Relaxed structures: K4SSe

In K4SSe, every K atom was replaced by Rb or Cs. Each began in the structure of K4SSe, and the atoms and the lattice relaxed within its symmetry.

K4SSe (P4/mmm), relaxed in PBEsol (VASP):
{"group": "P4/mmm", "cell": {"a": 5.287, "c": 7.49}, "sites": [["K", "4i", 0, 0.5, 0.2568], ["S", "1d", 0.5, 0.5, 0.5], ["Se", "1a", 0, 0, 0]]}

K4SSe (P4/mmm), relaxed in PBEsol+D3(BJ) (GPAW):
{"group": "P4/mmm", "cell": {"a": 5.164, "c": 7.32}, "sites": [["K", "4i", 0, 0.5, 0.2572], ["S", "1d", 0.5, 0.5, 0.5], ["Se", "1a", 0, 0, 0]]}

K4SSe (P4/mmm), relaxed in LAK (VASP):
{"group": "P4/mmm", "cell": {"a": 5.321, "c": 7.532}, "sites": [["K", "4i", 0, 0.5, 0.2574], ["S", "1d", 0.5, 0.5, 0.5], ["Se", "1a", 0, 0, 0]]}

K4SSe (P4/mmm), relaxed in MS-B86bl (VASP):
{"group": "P4/mmm", "cell": {"a": 5.459, "c": 7.731}, "sites": [["K", "4i", 0, 0.5, 0.2564], ["S", "1d", 0.5, 0.5, 0.5], ["Se", "1a", 0, 0, 0]]}

Rb4SSe (P4/mmm), relaxed in PBEsol (VASP):
{"group": "P4/mmm", "cell": {"a": 5.524, "c": 7.828}, "sites": [["Rb", "4i", 0, 0.5, 0.2568], ["S", "1d", 0.5, 0.5, 0.5], ["Se", "1a", 0, 0, 0]]}

Rb4SSe (P4/mmm), relaxed in PBEsol+D3(BJ) (GPAW):
{"group": "P4/mmm", "cell": {"a": 5.413, "c": 7.676}, "sites": [["Rb", "4i", 0, 0.5, 0.2572], ["S", "1d", 0.5, 0.5, 0.5], ["Se", "1a", 0, 0, 0]]}

Rb4SSe (P4/mmm), relaxed in LAK (VASP):
{"group": "P4/mmm", "cell": {"a": 5.592, "c": 7.922}, "sites": [["Rb", "4i", 0, 0.5, 0.2577], ["S", "1d", 0.5, 0.5, 0.5], ["Se", "1a", 0, 0, 0]]}

Rb4SSe (P4/mmm), relaxed in MS-B86bl (VASP):
{"group": "P4/mmm", "cell": {"a": 5.723, "c": 8.108}, "sites": [["Rb", "4i", 0, 0.5, 0.2562], ["S", "1d", 0.5, 0.5, 0.5], ["Se", "1a", 0, 0, 0]]}

Cs4SSe (P4/mmm), relaxed in PBEsol (VASP):
{"group": "P4/mmm", "cell": {"a": 5.764, "c": 8.179}, "sites": [["Cs", "4i", 0, 0.5, 0.2571], ["S", "1d", 0.5, 0.5, 0.5], ["Se", "1a", 0, 0, 0]]}

Cs4SSe (P4/mmm), relaxed in LAK (VASP):
{"group": "P4/mmm", "cell": {"a": 5.894, "c": 8.365}, "sites": [["Cs", "4i", 0, 0.5, 0.2577], ["S", "1d", 0.5, 0.5, 0.5], ["Se", "1a", 0, 0, 0]]}

Cs4SSe (P4/mmm), relaxed in MS-B86bl (VASP):
{"group": "P4/mmm", "cell": {"a": 6.005, "c": 8.509}, "sites": [["Cs", "4i", 0, 0.5, 0.2561], ["S", "1d", 0.5, 0.5, 0.5], ["Se", "1a", 0, 0, 0]]}

Rb4SSe (P4/mmm), held on the lattice of K4SSe, relaxed in r2SCAN (VASP):
{"group": "P4/mmm", "cell": {"a": 5.334, "c": 7.555}, "sites": [["Rb", "4i", 0, 0.5, 0.2577], ["S", "1d", 0.5, 0.5, 0.5], ["Se", "1a", 0, 0, 0]]}

Rb4SSe (P4/mmm), held on the lattice of K4SSe, relaxed in PBEsol (VASP):
{"group": "P4/mmm", "cell": {"a": 5.287, "c": 7.49}, "sites": [["Rb", "4i", 0, 0.5, 0.2576], ["S", "1d", 0.5, 0.5, 0.5], ["Se", "1a", 0, 0, 0]]}

Rb4SSe (P4/mmm), held on the lattice of K4SSe, relaxed in LAK (VASP):
{"group": "P4/mmm", "cell": {"a": 5.321, "c": 7.532}, "sites": [["Rb", "4i", 0, 0.5, 0.2584], ["S", "1d", 0.5, 0.5, 0.5], ["Se", "1a", 0, 0, 0]]}

Rb4SSe (P4/mmm), held on the lattice of K4SSe, relaxed in MS-B86bl (VASP):
{"group": "P4/mmm", "cell": {"a": 5.459, "c": 7.731}, "sites": [["Rb", "4i", 0, 0.5, 0.257], ["S", "1d", 0.5, 0.5, 0.5], ["Se", "1a", 0, 0, 0]]}
